Relaxed structures: BiSbSe2Te

Biaxial strain was applied to a sheet of BiSbSe2Te in its plane. Positive strain is tensile. Only the atoms relaxed in the strained cells.

A sheet of BiSbSe2Te, +0.75% biaxial strain in its plane, relaxed in PBEsol (VASP):
5
Lattice="4.1696 0 0 -2.0848 3.611 0 0 0 20.199" pbc="T T F"
Se 2.085 1.204 6.536
Bi 0 2.407 8.072
Te 0 0 10.21
Sb 2.085 1.204 12.219
Se 0 2.407 13.664

A sheet of BiSbSe2Te, +1.5% biaxial strain in its plane, relaxed in PBEsol (VASP):
5
Lattice="4.2007 0 0 -2.1003 3.6379 0 0 0 20.199" pbc="T T F"
Se 2.1 1.213 6.565
Bi 0 2.425 8.084
Te 0 0 10.21
Sb 2.1 1.213 12.207
Se 0 2.425 13.636

A sheet of BiSbSe2Te, +2.25% biaxial strain in its plane, relaxed in PBEsol (VASP):
5
Lattice="4.2317 0 0 -2.1159 3.6648 0 0 0 20.199" pbc="T T F"
Se 2.116 1.222 6.594
Bi 0 2.443 8.096
Te 0 0 10.209
Sb 2.116 1.222 12.196
Se 0 2.443 13.607
